Relaxed structures: Ca2PtAu

A uniaxial stress strained Ca2PtAu along [100]. Positive strain is tensile. Indices refer to the conventional cell of the ordered crystal (Amm2). The atoms and the rest of the lattice relaxed, so that the only stress is the imposed one.

Ca2PtAu (Amm2), relaxed in optB88-vdW (VASP):
{"group": "Amm2", "cell": {"a": 4.51, "b": 3.908, "c": 10.797}, "sites": [["Au", "2a", 0, 0, 0.4177], ["Ca", "2a", 0, 0, 0.1391], ["Ca", "2b", 0.5, 0, 0.8599], ["Pt", "2b", 0.5, 0, 0.5833]]}

Ca2PtAu (Amm2), relaxed in vdW-DF2 (VASP):
{"group": "Amm2", "cell": {"a": 4.643, "b": 4.012, "c": 11.122}, "sites": [["Au", "2a", 0, 0, 0.4114], ["Ca", "2a", 0, 0, 0.1363], ["Ca", "2b", 0.5, 0, 0.8621], ["Pt", "2b", 0.5, 0, 0.5901]]}

Ca2PtAu (Amm2), relaxed in r2SCAN+SOC (our DFT code):
{"group": "Amm2", "cell": {"a": 4.449, "b": 3.983, "c": 10.769}, "sites": [["Au", "2a", 0, 0, 0.4231], ["Ca", "2a", 0, 0, 0.1409], ["Ca", "2b", 0.5, 0, 0.8584], ["Pt", "2b", 0.5, 0, 0.5777]]}

Ca2PtAu (Amm2), -1.2% uniaxial strain along [100], relaxed in r2SCAN (our DFT code):
{"group": "Amm2", "cell": {"a": 4.423, "b": 3.977, "c": 10.837}, "sites": [["Au", "2a", 0, 0, 0.4213], ["Ca", "2a", 0, 0, 0.1404], ["Ca", "2b", 0.5, 0, 0.8583], ["Pt", "2b", 0.5, 0, 0.58]]}

Ca2PtAu (Amm2), -1.2% uniaxial strain along [100], relaxed in PBEsol (our DFT code):
{"group": "Amm2", "cell": {"a": 4.408, "b": 3.918, "c": 10.739}, "sites": [["Au", "2a", 0, 0, 0.4221], ["Ca", "2a", 0, 0, 0.1409], ["Ca", "2b", 0.5, 0, 0.8581], ["Pt", "2b", 0.5, 0, 0.579]]}

Ca2PtAu (Amm2), -1.2% uniaxial strain along [100], relaxed in vdW-DF2 (VASP):
{"group": "Amm2", "cell": {"a": 4.588, "b": 4.035, "c": 11.169}, "sites": [["Au", "2a", 0, 0, 0.4116], ["Ca", "2a", 0, 0, 0.1368], ["Ca", "2b", 0.5, 0, 0.8612], ["Pt", "2b", 0.5, 0, 0.5905]]}

Ca2PtAu (Amm2), -1.2% uniaxial strain along [100], relaxed in r2SCAN+SOC (our DFT code):
{"group": "Amm2", "cell": {"a": 4.395, "b": 4.006, "c": 10.818}, "sites": [["Au", "2a", 0, 0, 0.4227], ["Ca", "2a", 0, 0, 0.141], ["Ca", "2b", 0.5, 0, 0.8579], ["Pt", "2b", 0.5, 0, 0.5783]]}

Ca2PtAu (Amm2), +1.2% uniaxial strain along [100], relaxed in r2SCAN (our DFT code):
{"group": "Amm2", "cell": {"a": 4.531, "b": 3.935, "c": 10.74}, "sites": [["Au", "2a", 0, 0, 0.4218], ["Ca", "2a", 0, 0, 0.14], ["Ca", "2b", 0.5, 0, 0.8594], ["Pt", "2b", 0.5, 0, 0.5788]]}

Ca2PtAu (Amm2), +1.2% uniaxial strain along [100], relaxed in PBEsol (our DFT code):
{"group": "Amm2", "cell": {"a": 4.515, "b": 3.872, "c": 10.65}, "sites": [["Au", "2a", 0, 0, 0.4227], ["Ca", "2a", 0, 0, 0.1406], ["Ca", "2b", 0.5, 0, 0.8589], ["Pt", "2b", 0.5, 0, 0.5777]]}

Ca2PtAu (Amm2), +1.2% uniaxial strain along [100], relaxed in vdW-DF2 (VASP):
{"group": "Amm2", "cell": {"a": 4.699, "b": 3.99, "c": 11.076}, "sites": [["Au", "2a", 0, 0, 0.4112], ["Ca", "2a", 0, 0, 0.1359], ["Ca", "2b", 0.5, 0, 0.8631], ["Pt", "2b", 0.5, 0, 0.5898]]}

Ca2PtAu (Amm2), +1.2% uniaxial strain along [100], relaxed in r2SCAN+SOC (our DFT code):
{"group": "Amm2", "cell": {"a": 4.502, "b": 3.963, "c": 10.72}, "sites": [["Au", "2a", 0, 0, 0.4234], ["Ca", "2a", 0, 0, 0.1407], ["Ca", "2b", 0.5, 0, 0.8588], ["Pt", "2b", 0.5, 0, 0.577]]}

Ca2PtAu (Amm2), +2.4% uniaxial strain along [100], relaxed in r2SCAN (our DFT code):
{"group": "Amm2", "cell": {"a": 4.584, "b": 3.917, "c": 10.694}, "sites": [["Au", "2a", 0, 0, 0.422], ["Ca", "2a", 0, 0, 0.1398], ["Ca", "2b", 0.5, 0, 0.8599], ["Pt", "2b", 0.5, 0, 0.5783]]}

Ca2PtAu (Amm2), +2.4% uniaxial strain along [100], relaxed in PBEsol (our DFT code):
{"group": "Amm2", "cell": {"a": 4.568, "b": 3.853, "c": 10.607}, "sites": [["Au", "2a", 0, 0, 0.423], ["Ca", "2a", 0, 0, 0.1405], ["Ca", "2b", 0.5, 0, 0.8593], ["Pt", "2b", 0.5, 0, 0.5772]]}

Ca2PtAu (Amm2), +2.4% uniaxial strain along [100], relaxed in optB88-vdW (VASP):
{"group": "Amm2", "cell": {"a": 4.619, "b": 3.866, "c": 10.711}, "sites": [["Au", "2a", 0, 0, 0.4178], ["Ca", "2a", 0, 0, 0.1386], ["Ca", "2b", 0.5, 0, 0.8611], ["Pt", "2b", 0.5, 0, 0.5825]]}

Ca2PtAu (Amm2), +2.4% uniaxial strain along [100], relaxed in vdW-DF2 (VASP):
{"group": "Amm2", "cell": {"a": 4.755, "b": 3.971, "c": 11.032}, "sites": [["Au", "2a", 0, 0, 0.411], ["Ca", "2a", 0, 0, 0.1353], ["Ca", "2b", 0.5, 0, 0.864], ["Pt", "2b", 0.5, 0, 0.5896]]}

Ca2PtAu (Amm2), +2.4% uniaxial strain along [100], relaxed in r2SCAN+SOC (our DFT code):
{"group": "Amm2", "cell": {"a": 4.555, "b": 3.944, "c": 10.672}, "sites": [["Au", "2a", 0, 0, 0.4237], ["Ca", "2a", 0, 0, 0.1406], ["Ca", "2b", 0.5, 0, 0.8592], ["Pt", "2b", 0.5, 0, 0.5764]]}

Ca2PtAu (Amm2), +2.4% uniaxial strain along [100], relaxed in HSE06 (our DFT code):
{"group": "Amm2", "cell": {"a": 4.624, "b": 3.972, "c": 10.713}, "sites": [["Au", "2a", 0, 0, 0.4234], ["Ca", "2a", 0, 0, 0.1396], ["Ca", "2b", 0.5, 0, 0.8602], ["Pt", "2b", 0.5, 0, 0.5767]]}

Ca2PtAu (Amm2), +2.4% uniaxial strain along [100], other dimensions held, relaxed in r2SCAN (our DFT code):
{"group": "Amm2", "cell": {"a": 4.584, "b": 3.955, "c": 10.787}, "sites": [["Au", "2a", 0, 0, 0.4225], ["Ca", "2a", 0, 0, 0.1396], ["Ca", "2b", 0.5, 0, 0.8602], ["Pt", "2b", 0.5, 0, 0.5777]]}

Ca2PtAu (Amm2), +2.4% uniaxial strain along [100], other dimensions held, relaxed in PBEsol (our DFT code):
{"group": "Amm2", "cell": {"a": 4.568, "b": 3.894, "c": 10.694}, "sites": [["Au", "2a", 0, 0, 0.4236], ["Ca", "2a", 0, 0, 0.1402], ["Ca", "2b", 0.5, 0, 0.8597], ["Pt", "2b", 0.5, 0, 0.5765]]}

Ca2PtAu (Amm2), +2.4% uniaxial strain along [100], other dimensions held, relaxed in vdW-DF2 (VASP):
{"group": "Amm2", "cell": {"a": 4.755, "b": 4.012, "c": 11.121}, "sites": [["Au", "2a", 0, 0, 0.4111], ["Ca", "2a", 0, 0, 0.1353], ["Ca", "2b", 0.5, 0, 0.864], ["Pt", "2b", 0.5, 0, 0.5896]]}

Ca2PtAu (Amm2), +2.4% uniaxial strain along [100], other dimensions held, relaxed in r2SCAN+SOC (our DFT code):
{"group": "Amm2", "cell": {"a": 4.555, "b": 3.983, "c": 10.769}, "sites": [["Au", "2a", 0, 0, 0.4242], ["Ca", "2a", 0, 0, 0.1403], ["Ca", "2b", 0.5, 0, 0.8596], ["Pt", "2b", 0.5, 0, 0.5759]]}
